Relaxed structures: TiSn3S8

Sheets with different numbers of (100) layers were taken from layered TiSn3S8, stacked as in the bulk. Indices refer to the conventional cell of the ordered crystal (P2/m). On the hexagonal axes of the simpler crystal in which Ti and Sn aren't told apart, (100) is of the type {0001}. Each sheet stands free in vacuum, and its atoms and in-plane lattice relaxed.

TiSn3S8 (P2/m), relaxed in rev-vdW-DF2 (VASP):
{"group": "P2/m", "cell": {"a": 5.813, "b": 3.615, "c": 12.644, "beta": 90.84}, "sites": [["S", "2m", 0.2407, 0, 0.5752], ["S", "2m", 0.2582, 0, 0.085], ["S", "2n", 0.2524, 0.5, 0.8307], ["S", "2n", 0.2528, 0.5, 0.3438], ["Sn", "1b", 0, 0.5, 0], ["Sn", "2m", 0.0052, 0, 0.2545], ["Ti", "1f", 0, 0.5, 0.5]]}

TiSn3S8 (P2/m), relaxed in r2SCAN+D3(BJ) (VASP):
{"group": "P2/m", "cell": {"a": 5.884, "b": 3.597, "c": 12.558, "beta": 90.64}, "sites": [["S", "2m", 0.2359, 0, 0.5763], ["S", "2m", 0.251, 0, 0.0847], ["S", "2n", 0.2461, 0.5, 0.8309], ["S", "2n", 0.2466, 0.5, 0.3419], ["Sn", "1b", 0, 0.5, 0], ["Sn", "2m", 0.0043, 0, 0.2539], ["Ti", "1f", 0, 0.5, 0.5]]}

A sheet of TiSn3S8 (P2/m), 1 layer, relaxed in HSE06+D3 (VASP):
12
Lattice="3.584 0 0 0 12.5158 0 0 0 16.0021" pbc="T T F"
S 0 1.048 6.534
S 1.792 10.388 6.548
S 1.792 4.259 6.565
S 0 7.191 6.613
Sn 1.792 0 8.001
Sn 0 3.174 7.99
Ti 1.792 6.258 8.001
Sn 0 9.342 8.013
S 0 5.325 9.389
S 1.792 8.257 9.437
S 1.792 2.128 9.454
S 0 11.468 9.468

A sheet of TiSn3S8 (P2/m), 1 layer, relaxed in rev-vdW-DF2 (VASP):
12
Lattice="3.6076 0 0 0 12.6064 0 0 0 16.0021" pbc="T T F"
S 0 1.051 6.498
S 1.804 4.304 6.535
S 1.804 10.457 6.525
S 0 7.234 6.604
Sn 1.804 0 8.001
Sn 0 3.2 7.977
Ti 1.804 6.303 8.001
Sn 0 9.406 8.026
S 0 5.373 9.398
S 1.804 2.149 9.477
S 1.804 8.302 9.467
S 0 11.555 9.504

A sheet of TiSn3S8 (P2/m), 1 layer, relaxed in r2SCAN+D3(BJ) (VASP):
12
Lattice="3.5975 0 0 0 12.5515 0 0 0 16.0021" pbc="T T F"
S 0 1.049 6.522
S 1.799 10.419 6.541
S 1.799 4.268 6.554
S 0 7.219 6.611
Sn 1.799 0 8.001
Sn 0 3.181 7.985
Ti 1.799 6.276 8.001
Sn 0 9.371 8.017
S 0 5.333 9.391
S 1.799 8.283 9.448
S 1.799 2.133 9.461
S 0 11.503 9.48

A sheet of TiSn3S8 (P2/m), 2 layers, relaxed in HSE06+D3 (VASP):
24
Lattice="3.5833 0 0 0 12.5132 0 0 0 21.8148" pbc="T T F"
S 0 1.05 6.379
S 1.792 4.276 6.435
S 1.792 10.381 6.402
S 0 7.183 6.496
Sn 1.792 0 7.845
Sn 0 3.174 7.838
Ti 1.792 6.264 7.905
Sn 0 9.337 7.868
S 1.792 2.126 9.299
S 0 5.317 9.269
S 1.792 8.269 9.309
S 0 11.469 9.312
S 0 1.129 12.502
S 1.792 4.329 12.505
S 0 7.281 12.546
S 1.792 10.472 12.516
Sn 0 3.261 13.947
Ti 1.792 6.334 13.91
Sn 1.792 0.085 13.969
Sn 0 9.424 13.977
S 0 5.415 15.319
S 1.792 2.216 15.413
S 1.792 8.322 15.38
S 0 11.548 15.435

A sheet of TiSn3S8 (P2/m), 2 layers, relaxed in rev-vdW-DF2 (VASP):
24
Lattice="3.6118 0 0 0 12.6163 0 0 0 21.8148" pbc="T T F"
S 0 1.057 6.445
S 1.806 10.467 6.477
S 1.806 4.36 6.552
S 0 7.222 6.642
Sn 1.806 0.002 7.948
Sn 0 3.2 7.925
Sn 0 9.407 7.968
Ti 1.806 6.339 8.116
S 1.806 2.148 9.431
S 0 5.364 9.441
S 0 11.566 9.45
S 1.806 8.355 9.478
S 1.806 4.347 12.337
S 0 1.136 12.365
S 0 7.337 12.374
S 1.806 10.553 12.384
Ti 1.806 6.363 13.699
Sn 0 3.294 13.847
Sn 1.806 0.084 13.866
Sn 0 9.502 13.89
S 0 5.48 15.172
S 1.806 2.235 15.338
S 1.806 8.342 15.263
S 0 11.645 15.37

A sheet of TiSn3S8 (P2/m), 2 layers, relaxed in r2SCAN+D3(BJ) (VASP):
24
Lattice="3.5975 0 0 0 12.55 0 0 0 21.8148" pbc="T T F"
S 0 1.056 6.443
S 1.799 4.302 6.517
S 1.799 10.416 6.473
S 0 7.212 6.593
Sn 1.799 0.005 7.921
Sn 0 3.185 7.91
Sn 0 9.371 7.95
Ti 1.799 6.295 8.022
S 1.799 2.134 9.385
S 0 5.327 9.371
S 1.799 8.31 9.413
S 0 11.511 9.401
S 0 1.124 12.414
S 1.799 4.325 12.402
S 0 7.308 12.444
S 1.799 10.501 12.43
Ti 1.799 6.34 13.793
Sn 1.799 0.08 13.894
Sn 0 3.264 13.865
Sn 0 9.45 13.905
S 0 5.423 15.222
S 1.799 2.219 15.342
S 1.799 8.333 15.298
S 0 11.579 15.372
